Crystal record: Cs2Y2S3O (Pm)

Cs2Y2S3O was built from KYS2 (R-3m) by replacing 25% of the S by O in an ordered pattern, then replacing K by Cs.

VASP relaxed the cell in r2SCAN, with PBE PAW potentials (O, S, Y_sv, Cs_sv), a 520 eV cutoff, Gaussian smearing of 0.02 eV. That geometry also served for the hybrid PBE0@PBE (GPAW). A copy was also relaxed with PBEsol (VASP) and the machine-learned potential MACE-MPA-0.

Computing times, on virtual CPUs of a shared server
Method | k-points | One run
r2SCAN (VASP) | 7×4×4 | not given
PBEsol (VASP) | 7×4×4 | not given
MS2 (VASP) | 7×4×4 | not given
PBE0@PBE (GPAW) | 4×2×2 | 2.7 min on 4 CPUs
MACE-MPA-0 | n/a | under 1 s on 1 CPU
One run is the wall time to compute the 8-atom cell from scratch, at fixed geometry with those k-points, plus any analysis of its bands, orbitals and charges, which differs between methods.

The formation energy's elemental references include the S8 molecule.

The crystal is monoclinic (Pm). Its primitive cell in POSCAR format:
Cs2Y2S3O
1.0
-1.9651 -3.4037 0
-5.911 3.4127 0.0196
1.9882 -1.1479 -8.0377
O S Cs Y
1 3 2 2
Direct
0 0.2885 0.8832
0.5 0.7669 0.8005
0 0.7299 0.1785
0.5 0.2242 0.186
0.5 0.0019 0.4911
0 0.4946 0.4896
0 0.0183 0.9856
0.5 0.4757 0.9854

Property | r2SCAN | PBE0@PBE | PBEsol | MACE-MPA-0
Band gap (eV) | 2.34 | 3.72 | 1.82 | n/a
Formation energy (eV/atom) | −2.297 | n/a | −2.069 | −2.016
Volume per atom (Å³) | 26.93 | n/a | 25.94 | 27.30
Bulk modulus (GPa) | n/a | n/a | n/a | 38
Harmonic-mean electron mass (m_e) | 0.509 | n/a | 0.493 | n/a

In r2SCAN the gap is indirect; the valence edge is mainly S p; the conduction edge is mainly Y d and Cs d.

At 0 K, MACE-MPA-0 finds no imaginary vibration in a supercell of 32 atoms.